Relaxed structures: NiCuS4

In a sheet of NiCuS4, one S atom in 24 (site 2 of 2) was replaced by P or Cl. All runs used one cell of 36 atoms, in which the atoms and the in-plane lattice relaxed.

A sheet of NiCuS4, relaxed in r2SCAN:
36
Lattice="10.1165 10.4186 0 -10.6643 5.432 0 0 0 14.2191" pbc="T T F"
S -0.869 1.965 5.983
S 0.595 5.961 5.983
S -9.886 6.109 5.983
S -1.052 7.248 5.983
S 0.413 11.244 5.983
S -1.234 12.532 5.983
Cu -0.137 3.963 6.646
Cu -0.32 9.246 6.646
Cu -0.502 14.53 6.646
S -3.444 3.336 6.717
S 3.17 4.59 6.717
S -7.312 4.738 6.717
S 6.855 8.471 6.717
S -3.626 8.619 6.717
S 2.987 9.873 6.717
Ni -2.666 1.358 7.11
Ni -2.849 6.642 7.11
Ni 2.392 6.567 7.11
Ni -8.09 6.716 7.11
Ni -3.031 11.925 7.11
Ni 2.21 11.851 7.11
S 1.797 3.261 7.502
S -2.071 4.664 7.502
S 1.614 8.545 7.502
S 8.228 9.799 7.502
S -2.254 9.947 7.502
S 1.432 13.828 7.502
Cu -5.378 4.037 7.573
Cu 4.921 9.172 7.573
Cu -5.56 9.32 7.573
S -4.646 6.035 8.236
S 4.189 7.174 8.236
S -6.293 7.322 8.236
S 5.653 11.17 8.236
S -4.828 11.318 8.236
S 4.006 12.458 8.236

A sheet of NiCuS4, relaxed in PBEsol:
36
Lattice="10.0537 10.3484 0 -10.5993 5.3965 0 0 0 14.2191" pbc="T T F"
S -0.873 1.957 6.001
S 0.6 5.915 6.001
S -9.817 6.063 6.001
S -1.055 7.206 6.001
S 0.418 11.164 6.001
S -1.237 12.454 6.001
S -3.426 3.304 6.718
Cu -0.136 3.936 6.653
S 3.153 4.568 6.718
S -7.264 4.716 6.718
S 6.809 8.404 6.718
S -3.608 8.553 6.718
Cu -0.318 9.185 6.653
S 2.971 9.816 6.718
Cu -0.5 14.433 6.653
Ni -2.65 1.349 7.11
Ni 2.377 6.523 7.11
Ni -2.832 6.597 7.11
Ni -8.04 6.672 7.11
Ni -3.014 11.846 7.11
Ni 2.195 11.772 7.11
S 1.783 3.23 7.501
S -2.055 4.642 7.501
S 1.601 8.479 7.501
S 8.18 9.742 7.501
S -2.237 9.89 7.501
S 1.419 13.727 7.501
Cu -5.345 4.01 7.566
Cu 4.89 9.11 7.566
Cu -5.527 9.259 7.566
S -4.609 5.989 8.218
S 4.154 7.131 8.218
S -6.264 7.28 8.218
S 5.627 11.089 8.218
S -4.79 11.238 8.218
S 3.972 12.38 8.218

A sheet of NiCuS4, relaxed in r2SCAN+rVV10:
36
Lattice="10.0587 10.3668 0 -10.6215 5.4226 0 0 0 14.2191" pbc="T T F"
S -0.872 1.957 5.969
S 0.591 5.937 5.969
S -9.843 6.097 5.969
S -1.06 7.22 5.969
S 0.403 11.201 5.969
S -1.247 12.484 5.969
Cu -0.141 3.947 6.639
Cu -0.328 9.21 6.639
Cu -0.516 14.474 6.639
S -3.435 3.328 6.708
S 3.154 4.567 6.708
S -7.28 4.726 6.708
S 6.811 8.432 6.708
S -3.623 8.591 6.708
S 2.966 9.83 6.708
Ni -2.655 1.356 7.11
Ni 2.374 6.539 7.11
Ni -2.843 6.619 7.11
Ni -8.06 6.698 7.11
Ni 2.186 11.802 7.11
Ni -3.031 11.882 7.11
S 1.782 3.248 7.511
S -2.063 4.646 7.511
S 1.594 8.511 7.511
S 8.183 9.75 7.511
S -2.251 9.91 7.511
S 1.407 13.774 7.511
Cu -5.358 4.027 7.58
Cu 4.889 9.131 7.58
Cu -5.545 9.29 7.58
S -4.626 6.017 8.25
S 4.157 7.141 8.25
S -6.276 7.3 8.25
S 5.62 11.121 8.25
S -4.814 11.28 8.25
S 3.97 12.404 8.25

A sheet of NiCuS4, relaxed in HSE06:
36
Lattice="10.2237 10.5043 0 -10.7495 5.4496 0 0 0 14.2191" pbc="T T F"
S -0.852 1.983 6.051
S 0.589 5.994 6.051
S -9.985 6.125 6.051
S -1.027 7.301 6.051
S 0.414 11.311 6.051
S -1.202 12.619 6.051
S -3.438 3.364 6.699
Cu -0.131 3.988 6.727
S 3.175 4.613 6.699
S -7.399 4.744 6.699
S 6.961 8.551 6.699
S -3.613 8.682 6.699
Cu -0.307 9.306 6.727
S 3 9.931 6.699
Cu -0.482 14.624 6.727
Ni -2.687 1.362 7.11
Ni 2.424 6.615 7.11
Ni -8.15 6.746 7.11
Ni -2.863 6.68 7.11
Ni 2.249 11.932 7.11
Ni -3.038 11.998 7.11
S 1.849 3.298 7.52
Cu -5.419 4.054 7.492
S -2.112 4.678 7.52
S 1.674 8.616 7.52
Cu 4.98 9.241 7.492
Cu -5.594 9.372 7.492
S 8.287 9.865 7.52
S -2.287 9.996 7.52
S 1.499 13.934 7.52
S -4.698 6.059 8.168
S 4.26 7.236 8.168
S -6.314 7.367 8.168
S 5.701 11.246 8.168
S -4.873 11.377 8.168
S 4.085 12.553 8.168

A sheet of NiCuS4, relaxed in HSE12:
36
Lattice="10.246 10.5197 0 -10.7628 5.4478 0 0 0 14.2191" pbc="T T F"
S -0.843 1.99 6.074
S 0.585 5.994 6.074
S -10.005 6.119 6.074
S -1.016 7.312 6.074
S 0.413 11.317 6.074
S -1.188 12.635 6.074
S -3.433 3.372 6.689
S 3.175 4.612 6.689
S -7.416 4.737 6.689
S 6.985 8.569 6.689
S -3.606 8.694 6.689
S 3.003 9.935 6.689
Cu -0.129 3.992 6.758
Cu -0.301 9.314 6.758
Cu -0.474 14.637 6.758
Ni -2.691 1.362 7.11
Ni 2.432 6.622 7.11
Ni -8.158 6.747 7.11
Ni -2.863 6.684 7.11
Ni 2.26 11.944 7.11
Ni -3.035 12.007 7.11
S 1.862 3.309 7.53
Cu -5.424 4.055 7.461
S -2.12 4.675 7.53
S 1.69 8.632 7.53
Cu 4.994 9.252 7.461
Cu -5.597 9.377 7.461
S 8.298 9.872 7.53
S -2.293 9.997 7.53
S 1.517 13.954 7.53
S -4.71 6.057 8.145
S 4.28 7.249 8.145
S -6.311 7.375 8.145
S 5.708 11.254 8.145
S -4.882 11.379 8.145
S 4.107 12.572 8.145

P substituting for S (site 2 of 2) in a sheet of NiCuS4, 1 in 24, relaxed in r2SCAN:
36
Lattice="10.1565 10.4396 0 -10.7153 5.4516 0 0 0 14.2191" pbc="T T F"
S 0.573 5.943 6.05
S -1.058 7.267 6.04
S 0.401 11.263 6.001
S -1.23 12.573 6.001
S -0.85 2.011 6.065
S -9.933 6.147 6.091
S -3.445 3.36 6.691
S 3.164 4.587 6.721
S -7.347 4.72 6.73
S 6.89 8.489 6.7
S -3.64 8.641 6.676
Cu -0.325 9.271 6.68
S 2.995 9.895 6.661
Cu -0.505 14.565 6.697
Cu -0.177 3.99 6.793
Ni -2.681 1.367 7.113
Ni 2.396 6.588 7.07
Ni -8.116 6.734 7.124
Ni -2.865 6.665 7.115
Ni 2.213 11.867 7.094
Ni -3.045 11.961 7.09
P 1.79 3.247 7.46
Cu -5.396 4.045 7.521
S 1.636 8.566 7.472
Cu 4.938 9.193 7.515
Cu -5.564 9.36 7.54
S 8.253 9.827 7.482
S -2.28 9.971 7.485
S 1.441 13.839 7.516
S -2.125 4.681 7.617
S -4.683 6.05 8.189
S 4.214 7.192 8.173
S -6.32 7.369 8.178
S 5.661 11.188 8.194
S -4.857 11.363 8.211
S 4.025 12.481 8.188

P substituting for S (site 2 of 2) in a sheet of NiCuS4, 1 in 24, relaxed in PBEsol:
36
Lattice="10.0991 10.3764 0 -10.6489 5.413 0 0 0 14.2191" pbc="T T F"
S 0.414 11.186 6.025
S -1.226 12.498 6.025
S -0.857 2.003 6.089
S 0.582 5.899 6.068
S -9.867 6.098 6.108
S -1.056 7.23 6.054
S -3.429 3.324 6.694
S 3.152 4.565 6.713
S -7.299 4.695 6.72
S 6.848 8.426 6.713
S -3.615 8.577 6.673
Cu -0.318 9.212 6.688
S 2.986 9.844 6.674
Cu -0.496 14.472 6.706
Cu -0.182 3.968 6.793
Ni -2.666 1.356 7.121
Ni 2.386 6.545 7.067
Ni -2.844 6.622 7.105
Ni -8.062 6.679 7.117
Ni 2.203 11.792 7.101
Ni -3.02 11.883 7.094
P 1.775 3.22 7.462
Cu -5.364 4.017 7.513
S 1.627 8.499 7.469
Cu 4.911 9.136 7.521
Cu -5.527 9.301 7.521
S 8.212 9.777 7.483
S -2.258 9.915 7.489
S 1.434 13.744 7.519
S -2.111 4.661 7.608
S -6.286 7.328 8.143
S -4.642 6.004 8.161
S 4.182 7.15 8.156
S 5.638 11.114 8.185
S -4.815 11.281 8.191
S 3.994 12.411 8.175

P substituting for S (site 2 of 2) in a sheet of NiCuS4, 1 in 24, relaxed in r2SCAN+rVV10:
36
Lattice="10.1035 10.3903 0 -10.6755 5.4415 0 0 0 14.2191" pbc="T T F"
S 0.568 5.921 6.037
S -1.066 7.24 6.03
S 0.393 11.221 5.986
S -1.242 12.527 5.987
S -0.852 2.004 6.055
S -9.894 6.132 6.079
S -3.436 3.352 6.685
S 3.154 4.567 6.713
S -7.319 4.706 6.72
S 6.849 8.451 6.69
S -3.636 8.612 6.669
Cu -0.332 9.237 6.674
S 2.977 9.856 6.651
Cu -0.518 14.51 6.693
Cu -0.182 3.977 6.79
Ni -2.671 1.365 7.114
Ni -2.86 6.642 7.119
Ni 2.38 6.561 7.069
Ni -8.087 6.714 7.122
Ni 2.191 11.82 7.094
Ni -3.044 11.919 7.089
P 1.777 3.233 7.458
Cu -5.378 4.034 7.527
S 1.618 8.534 7.476
Cu 4.908 9.154 7.519
Cu -5.548 9.33 7.548
S 8.212 9.78 7.488
S -2.276 9.936 7.494
S 1.417 13.785 7.528
S -2.118 4.664 7.628
S -4.666 6.031 8.202
S 4.185 7.162 8.184
S -6.304 7.346 8.19
S 5.63 11.141 8.208
S -4.843 11.327 8.224
S 3.99 12.429 8.203

P substituting for S (site 2 of 2) in a sheet of NiCuS4, 1 in 24, relaxed in HSE06:
36
Lattice="10.2395 10.503 0 -10.784 5.4664 0 0 0 14.2191" pbc="T T F"
S -0.832 2.022 6.12
S 0.563 5.957 6.089
S -1.032 7.305 6.113
S 0.395 11.31 6.071
S -1.201 12.646 6.059
S -10.009 6.168 6.152
S -3.62 8.68 6.61
S 2.997 9.938 6.632
S -3.419 3.398 6.688
S 3.146 4.596 6.677
S 6.987 8.559 6.672
S -7.414 4.726 6.763
Cu -0.317 9.315 6.756
Cu -0.491 14.644 6.777
Cu -0.192 4.01 6.897
Ni 2.418 6.617 7.039
Ni -2.692 1.376 7.129
Ni -2.88 6.695 7.128
Ni -8.167 6.757 7.148
Ni 2.244 11.928 7.095
Ni -3.054 12.017 7.08
Cu -5.416 4.06 7.447
Cu 4.984 9.24 7.424
Cu -5.588 9.402 7.446
P 1.819 3.269 7.474
S 1.682 8.62 7.468
S 8.294 9.873 7.532
S -2.318 9.994 7.476
S 1.496 13.914 7.544
S -2.172 4.701 7.696
S -4.739 6.07 8.133
S 4.269 7.235 8.089
S -6.338 7.414 8.133
S 5.694 11.238 8.127
S -4.893 11.412 8.148
S 4.093 12.56 8.113

P substituting for S (site 2 of 2) in a sheet of NiCuS4, 1 in 24, relaxed in HSE12:
36
Lattice="10.2475 10.5086 0 -10.7892 5.4662 0 0 0 14.2191" pbc="T T F"
S -0.824 2.023 6.14
S 0.553 5.951 6.09
S -1.023 7.309 6.13
S 0.389 11.31 6.089
S -1.19 12.655 6.067
S -10.014 6.169 6.175
S -3.609 8.677 6.57
S 2.994 9.941 6.608
S -3.41 3.412 6.714
S 3.136 4.588 6.664
S 7.003 8.574 6.656
S -7.42 4.721 6.787
Cu -0.318 9.317 6.769
Cu -0.487 14.651 6.803
Cu -0.196 4.009 6.937
Ni 2.418 6.617 7.016
Ni -2.69 1.379 7.146
Ni -2.882 6.695 7.134
Ni 2.248 11.932 7.094
Ni -3.054 12.02 7.066
Ni -8.171 6.758 7.172
Cu -5.416 4.062 7.438
S 1.688 8.63 7.447
Cu 4.988 9.243 7.387
Cu -5.582 9.404 7.41
P 1.824 3.276 7.483
S 8.293 9.87 7.55
S -2.327 9.983 7.462
S 1.506 13.918 7.567
S -2.178 4.706 7.736
S -4.754 6.069 8.125
S 4.278 7.24 8.054
S -6.334 7.423 8.132
S 5.69 11.236 8.112
S -4.899 11.416 8.125
S 4.106 12.57 8.091

Cl substituting for S (site 2 of 2) in a sheet of NiCuS4, 1 in 24, relaxed in r2SCAN:
36
Lattice="10.1655 10.4323 0 -10.639 5.3639 0 0 0 14.2191" pbc="T T F"
S -1.156 12.479 5.934
S -9.872 6.093 6.031
S 0.48 11.188 5.972
S -0.846 2.008 6.069
S 3.288 4.795 6.117
S -0.948 7.128 6.097
S 0.71 5.767 6.179
S -3.559 8.566 6.591
Cu -0.259 9.174 6.641
Cu -0.44 14.489 6.578
S -7.319 4.753 6.735
S 6.913 8.491 6.68
S 3.044 9.86 6.742
S -3.387 3.372 6.784
Cu -0.049 3.884 7.024
Ni 2.531 6.597 7.007
Ni -2.958 11.871 7.045
Ni -2.66 1.367 7.138
Cu -5.603 9.297 7.119
Ni 2.271 11.835 7.089
Ni -2.814 6.615 7.163
Ni -8.173 6.604 7.339
Cu -5.373 4.04 7.528
S 1.676 8.51 7.483
Cu 4.994 9.182 7.545
S 8.288 9.817 7.467
S -2.213 9.881 7.454
S 1.483 13.805 7.458
S -2.051 4.653 7.686
S -4.778 11.186 8.029
S -4.684 6.065 8.15
S 4.29 7.158 8.126
S -6.29 7.43 8.087
S 5.7 11.176 8.213
S 4.064 12.482 8.187
Cl 1.453 2.857 8.456

Cl substituting for S (site 2 of 2) in a sheet of NiCuS4, 1 in 24, relaxed in PBEsol:
36
Lattice="10.1015 10.3854 0 -10.561 5.3292 0 0 0 14.2191" pbc="T T F"
S -1.147 12.418 5.94
S -9.791 6.044 6.04
S 0.497 11.121 5.993
S -0.844 2.004 6.096
S 3.239 4.795 6.126
S -0.931 7.09 6.113
S 0.751 5.715 6.212
S -3.545 8.507 6.581
Cu -0.252 9.125 6.639
Cu -0.428 14.41 6.57
S -7.263 4.733 6.746
S 6.86 8.444 6.681
S -3.367 3.34 6.777
S 3.03 9.818 6.774
Cu -0.037 3.853 7.044
Ni 2.522 6.586 7.048
Ni -2.931 11.81 7.026
Ni -2.644 1.357 7.134
Ni -2.793 6.581 7.146
Cu -5.572 9.246 7.115
Ni 2.26 11.776 7.097
Ni -8.112 6.564 7.325
S -2.194 9.837 7.422
Cu -5.332 4.013 7.529
S 1.656 8.462 7.511
S 8.24 9.782 7.452
S 1.473 13.725 7.453
Cu 4.969 9.141 7.562
S -2.025 4.64 7.651
S -4.727 11.113 7.994
S -4.638 6.025 8.123
S 4.267 7.135 8.138
S -6.254 7.39 8.066
S 5.679 11.122 8.203
S 4.033 12.428 8.176
Cl 1.469 2.851 8.439

Cl substituting for S (site 2 of 2) in a sheet of NiCuS4, 1 in 24, relaxed in r2SCAN+rVV10:
36
Lattice="10.0958 10.3704 0 -10.593 5.3584 0 0 0 14.2191" pbc="T T F"
S -1.176 12.427 5.92
S -9.822 6.089 6.018
S 0.465 11.142 5.955
S -0.849 2.001 6.051
S 3.258 4.753 6.112
S 0.691 5.745 6.135
S -0.968 7.098 6.065
S -3.56 8.534 6.583
Cu -0.276 9.135 6.621
Cu -0.459 14.43 6.569
S -7.283 4.75 6.734
S 6.86 8.445 6.68
S 3.017 9.811 6.733
S -3.372 3.369 6.788
Cu -0.048 3.872 7
Ni 2.501 6.556 6.995
Ni -2.962 11.825 7.048
Ni -2.645 1.368 7.145
Cu -5.594 9.259 7.125
Ni 2.241 11.781 7.09
Ni -2.808 6.592 7.167
Ni -8.14 6.595 7.345
Cu -5.349 4.035 7.544
S 1.647 8.465 7.478
S -2.214 9.84 7.461
S 8.237 9.762 7.48
S 1.449 13.746 7.467
Cu 4.952 9.131 7.558
S -2.035 4.638 7.705
S -4.772 11.141 8.043
S 4.246 7.113 8.135
S -6.27 7.409 8.121
S -4.661 6.049 8.181
S 5.657 11.118 8.232
S 4.019 12.421 8.203
Cl 1.43 2.846 8.457

Cl substituting for S (site 2 of 2) in a sheet of NiCuS4, 1 in 24, relaxed in HSE06:
36
Lattice="10.2727 10.5191 0 -10.7089 5.3673 0 0 0 14.2191" pbc="T T F"
S 0.491 11.244 6.023
S -1.112 12.555 5.988
S -0.834 2.022 6.123
S -9.964 6.081 6.105
S 3.296 4.811 6.201
S -0.917 7.168 6.156
S 0.706 5.813 6.26
S -7.399 4.739 6.64
S -3.531 8.63 6.603
S 7.023 8.579 6.626
Cu -0.253 9.228 6.71
S 3.059 9.911 6.708
Cu -0.406 14.565 6.66
S -3.371 3.405 6.782
Ni 2.562 6.653 7.021
Ni -2.95 11.937 7.028
Ni -2.673 1.372 7.137
Cu -0.017 3.897 7.133
Cu -5.601 9.336 7.091
Ni 2.318 11.908 7.062
Ni -2.815 6.649 7.17
Cu -5.414 4.054 7.394
Ni -8.226 6.609 7.362
Cu 5.062 9.255 7.441
S 1.734 8.594 7.492
S -2.235 9.941 7.512
S 8.345 9.879 7.482
S 1.575 13.906 7.472
S -2.089 4.673 7.711
S -4.809 11.241 7.949
S -4.735 6.069 8.055
S 4.369 7.239 8.057
S -6.3 7.454 8.051
S 5.748 11.25 8.135
S 4.152 12.581 8.075
Cl 1.512 2.814 8.53

Cl substituting for S (site 2 of 2) in a sheet of NiCuS4, 1 in 24, relaxed in HSE12:
36
Lattice="10.3028 10.5345 0 -10.7265 5.3617 0 0 0 14.2191" pbc="T T F"
S 0.491 11.244 6.041
S -1.094 12.566 6.004
S -0.83 2.031 6.13
S -9.992 6.074 6.121
S 3.308 4.794 6.242
S -0.901 7.172 6.193
S 0.697 5.812 6.31
S -7.417 4.731 6.618
S -3.519 8.642 6.616
S 7.055 8.597 6.598
Cu -0.247 9.234 6.743
S 3.067 9.913 6.683
Cu -0.394 14.576 6.682
S -3.368 3.421 6.771
Ni 2.573 6.655 7.024
Ni -2.943 11.943 7.017
Ni 2.334 11.919 7.044
Ni -2.677 1.374 7.121
Cu -5.588 9.34 7.094
Cu -0.02 3.891 7.189
Ni -2.813 6.651 7.183
Cu -5.423 4.056 7.348
Ni -8.244 6.609 7.367
Cu 5.083 9.266 7.394
S 1.755 8.609 7.489
S -2.234 9.948 7.532
S 8.361 9.886 7.473
S 1.601 13.923 7.466
S -2.111 4.669 7.742
S -4.816 11.249 7.928
S -4.754 6.063 8.026
S 4.393 7.258 8.033
S -6.3 7.457 8.038
S 4.182 12.6 8.028
S 5.761 11.261 8.096
Cl 1.518 2.794 8.561
